Orthorhombic Lu2FeNi3B4C2 from first principles

Lu2FeNi3B4C2 was built from LuNi2B2C (I4/mmm) by replacing 25% of the Ni by Fe in an ordered pattern.

Method
Structure relaxed by LDA in the program VASP. Relaxed separately: the machine-learned potential PET-OMat-S.

Computing times, on virtual CPUs of a shared server
Method | k-points | One run
LDA (VASP) | 6×7×7 | 3.3 min on 2 CPUs
PET-OMat-S | n/a | under 1 s on 1 CPU
One run is the wall time to compute the 12-atom cell from scratch, at fixed geometry with those k-points, plus any analysis of its bands, orbitals and charges, which differs between methods.

The density of states is a broadened average over interpolated bands, and can be 20% or more from the value at the Fermi level itself. The properties listed below are for a state with no moment on Fe or Ni. The formation energy's elemental references include diamond-cubic C.

Structure
Orthorhombic, C222 (No. 21), with a = 4.819 Å, b = 10.344 Å, c = 4.821 Å
B 8l (0.239, 0.1061, 0.241)
C 4k (1/4, 1/4, 0.257)
Fe 2a (0, 0, 0)
Ni 2c (0, 1/2, 1/2), 2b (0, 1/2, 0), 2d (0, 0, 1/2)
Lu 4k (1/4, 3/4, 0.245)

Properties
Method | Formation energy (eV/atom) | Volume per atom (Å³) | Bulk modulus (GPa) | Density of states within 0.4 eV of E_F (states/eV per atom)
LDA | −0.556 | 10.01 | n/a | 0.26
PET-OMat-S | −0.507 | 10.56 | 189 | n/a

It has no band gap in LDA, and the states at the Fermi level are mainly Ni d and Fe d. LDA in the program GPAW has no result, as it didn't converge within the allowed steps.

Stability
At 0 K, PET-OMat-S finds no imaginary vibration in a supercell of 48 atoms. Its LDA energy of mixing from LuNi2B2C and LuFe2B2C in the I4/mmm structure is −29 meV/atom.